Relaxed structures: W4Te7Se

In W4Te7Se, every W atom was replaced by Nb or Mo. Each began in the structure of W4Te7Se, and the atoms and the lattice relaxed within its symmetry.

W4Te7Se (Cm), relaxed in r2SCAN+rVV10 (VASP):
{"group": "Cm", "cell": {"a": 28.967, "b": 3.514, "c": 6.083, "beta": 102.07}, "sites": [["Se", "2a", 0.3165, 0.5, 0.4844], ["Te", "2a", 0.0616, 0, 0.3948], ["Te", "2a", 0.0619, 0.5, 0.8948], ["Te", "2a", 0.1897, 0.5, 0.0231], ["Te", "2a", 0.1899, 0, 0.5215], ["Te", "2a", 0.3094, 0, 0.976], ["Te", "2a", 0.4358, 0, 0.1016], ["Te", "2a", 0.4383, 0.5, 0.6065], ["W", "2a", 0.1256, 0.5, 0.2925], ["W", "2a", 0.1258, 0, 0.7913], ["W", "2a", 0.3728, 0.5, 0.2142], ["W", "2a", 0.3728, 0, 0.6992]]}

W4Te7Se (Cm), relaxed in rev-vdW-DF2 (VASP):
{"group": "Cm", "cell": {"a": 28.715, "b": 3.506, "c": 6.069, "beta": 102.16}, "sites": [["Se", "2a", 0.1848, 0, 0.517], ["Te", "2a", 0.0604, 0, 0.3921], ["Te", "2a", 0.0627, 0.5, 0.8971], ["Te", "2a", 0.1918, 0.5, 0.0252], ["Te", "2a", 0.3088, 0.5, 0.4773], ["Te", "2a", 0.3091, 0, 0.9753], ["Te", "2a", 0.4395, 0, 0.1065], ["Te", "2a", 0.4399, 0.5, 0.6066], ["W", "2a", 0.1271, 0, 0.7859], ["W", "2a", 0.1272, 0.5, 0.3009], ["W", "2a", 0.3742, 0.5, 0.2089], ["W", "2a", 0.3745, 0, 0.7072]]}

Nb4Te7Se (Cm), relaxed in rev-vdW-DF2 (VASP):
{"group": "Cm", "cell": {"a": 28.222, "b": 3.628, "c": 6.308, "beta": 102.46}, "sites": [["Nb", "2a", 0.1255, 0, 0.7747], ["Nb", "2a", 0.1257, 0.5, 0.2977], ["Nb", "2a", 0.3721, 0, 0.6932], ["Nb", "2a", 0.3724, 0.5, 0.23], ["Se", "2a", 0.313, 0.5, 0.4908], ["Te", "2a", 0.0569, 0, 0.3851], ["Te", "2a", 0.06, 0.5, 0.8915], ["Te", "2a", 0.1915, 0.5, 0.0177], ["Te", "2a", 0.1948, 0, 0.5195], ["Te", "2a", 0.3077, 0, 0.9811], ["Te", "2a", 0.4375, 0, 0.1052], ["Te", "2a", 0.4429, 0.5, 0.6136]]}

Mo4Te7Se (Cm), relaxed in rev-vdW-DF2 (VASP):
{"group": "Cm", "cell": {"a": 28.608, "b": 3.505, "c": 6.067, "beta": 102.22}, "sites": [["Mo", "2a", 0.1255, 0.5, 0.2926], ["Mo", "2a", 0.1259, 0, 0.7915], ["Mo", "2a", 0.3727, 0, 0.7], ["Mo", "2a", 0.3728, 0.5, 0.213], ["Se", "2a", 0.3153, 0.5, 0.4827], ["Te", "2a", 0.0602, 0, 0.3936], ["Te", "2a", 0.0606, 0.5, 0.8934], ["Te", "2a", 0.1909, 0.5, 0.025], ["Te", "2a", 0.1912, 0, 0.5228], ["Te", "2a", 0.308, 0, 0.9748], ["Te", "2a", 0.4374, 0, 0.1032], ["Te", "2a", 0.4394, 0.5, 0.6076]]}
